Relaxed structures: FeCo2Ge

Hydrostatic pressure was applied to FeCo2Ge. The atoms and the lattice relaxed at each pressure.

FeCo2Ge (Fm-3m), at 2.5 GPa, spin-polarized, relaxed in PBE (VASP):
{"group": "Fm-3m", "cell": {"a": 5.71}, "sites": [["Co", "8c", 0.25, 0.25, 0.25], ["Fe", "4a", 0, 0, 0], ["Ge", "4b", 0, 0, 0.5]]}

FeCo2Ge (Fm-3m), at 5 GPa, spin-polarized, relaxed in PBE (VASP):
{"group": "Fm-3m", "cell": {"a": 5.687}, "sites": [["Co", "8c", 0.25, 0.25, 0.25], ["Fe", "4a", 0, 0, 0], ["Ge", "4b", 0, 0, 0.5]]}

FeCo2Ge (Fm-3m), at 7.5 GPa, spin-polarized, relaxed in PBE (VASP):
{"group": "Fm-3m", "cell": {"a": 5.664}, "sites": [["Co", "8c", 0.25, 0.25, 0.25], ["Fe", "4a", 0, 0, 0], ["Ge", "4b", 0, 0, 0.5]]}

FeCo2Ge (Fm-3m), at 10 GPa, spin-polarized, relaxed in PBE (VASP):
{"group": "Fm-3m", "cell": {"a": 5.643}, "sites": [["Co", "8c", 0.25, 0.25, 0.25], ["Fe", "4a", 0, 0, 0], ["Ge", "4b", 0, 0, 0.5]]}
